Relaxed structures: Ag2F5

Films of Ag2F5 were cut with (100) or (110) faces. Each has the bulk's composition, and bare surfaces. The in-plane lattice was held at the bulk's, and all atoms relaxed.

Ag2F5 (C2/c), relaxed in PBEsol:
{"group": "C2/c", "cell": {"a": 13.706, "b": 5.13, "c": 5.964, "beta": 101.05}, "sites": [["Ag", "8f", 0.146, 0.2477, 0.2961], ["F", "4e", 0, 0.1241, 0.25], ["F", "8f", 0.1148, 0.4512, 0.9958], ["F", "8f", 0.2022, 0.0683, 0.6259]]}

Ag2F5 (C2/c), relaxed in r2SCAN (doubtful: it relaxed to a cell whose proportions differ from the given one's by over 8%):
{"group": "C2/c", "cell": {"a": 13.228, "b": 4.893, "c": 6.384, "beta": 102.65}, "sites": [["Ag", "8f", 0.1453, 0.2539, 0.286], ["F", "4e", 0, 0.0934, 0.25], ["F", "8f", 0.1073, 0.4415, 0.9535], ["F", "8f", 0.2042, 0.0702, 0.6514]]}

The (100) surface of Ag2F5 (C2/c), 13.5 Å film, relaxed in PBEsol:
28
Lattice="5.1304 0 0 0 5.9634 0 0 0 25.1659" pbc="T T F"
F 2.454 1.324 6.64
F 2.676 4.306 6.64
Ag 3.8 2.72 7.297
Ag 1.331 5.702 7.297
F 5.018 1.132 7.64
F 0.112 4.114 7.64
F 3.1 2.922 9.455
F 2.03 5.904 9.455
F 0.287 2.017 10.675
F 4.843 4.998 10.675
Ag 1.263 0.076 11.242
Ag 3.867 3.058 11.242
F 2.96 0.923 12.043
F 2.171 3.904 12.043
F 0.394 0.047 13.123
F 4.736 3.029 13.123
Ag 3.828 0.893 13.924
Ag 1.302 3.875 13.924
F 2.278 1.934 14.491
F 2.852 4.916 14.491
F 4.595 1.029 15.711
F 0.535 4.01 15.711
F 2.677 2.819 17.526
F 2.453 5.801 17.526
Ag 3.896 1.231 17.869
Ag 1.234 4.212 17.869
F 0.111 2.627 18.526
F 5.02 5.609 18.526

The (100) surface of Ag2F5 (C2/c), 13.5 Å film, relaxed in r2SCAN:
28
Lattice="4.8892 0 0 0 6.3888 0 0 0 25.1659" pbc="T T F"
F 2.388 1.378 6.681
F 2.501 4.572 6.681
Ag 3.628 2.931 7.297
Ag 1.261 6.126 7.297
F 4.83 1.289 7.667
F 0.059 4.484 7.667
F 2.962 3.151 9.478
F 1.927 6.346 9.478
F 0.333 2.194 10.697
F 4.556 5.388 10.697
Ag 1.181 0.07 11.254
Ag 3.709 3.264 11.254
F 2.833 0.997 12.024
F 2.057 4.192 12.024
F 0.388 0.041 13.142
F 4.501 3.235 13.142
Ag 3.625 0.969 13.912
Ag 1.264 4.163 13.912
F 2.112 2.039 14.469
F 2.778 5.233 14.469
F 4.371 1.082 15.688
F 0.518 4.276 15.688
F 2.504 2.944 17.499
F 2.385 6.138 17.499
Ag 3.706 1.302 17.869
Ag 1.184 4.496 17.869
F 0.056 2.855 18.485
F 4.833 6.049 18.485

The (110) surface of Ag2F5 (C2/c), 9.6 Å film, relaxed in PBEsol:
28
Lattice="5.9634 0.0015 0 -1.3153 7.1989 0 0 0 21.6166" pbc="T T F"
F 4.646 0.682 6.265
Ag 4.379 2.598 6.537
F 4.218 4.666 6.528
F 2.567 2.433 7.579
F 1.716 5.192 7.559
Ag 3.472 5.965 7.829
F -0.089 2.825 7.961
F -0.693 6.644 8.255
Ag 1.507 3.396 8.967
F 2.671 7.117 9.134
F 3.27 4.083 9.805
F 1.509 1.505 9.975
Ag 0.377 6.744 10.024
F 0.38 4.683 10.155
F 4.269 6.176 11.461
F 4.455 2.156 11.641
Ag 4.272 4.116 11.593
F 1.379 6.777 11.812
F 1.978 3.743 12.482
Ag 4.458 0.265 12.65
F -0.621 4.214 13.362
F 0.09 0.834 13.656
Ag 1.178 4.894 13.788
F 3.398 1.228 14.037
F 2.933 5.667 14.057
Ag 1.586 1.062 15.08
F 0.431 6.194 15.089
F 1.319 2.979 15.352
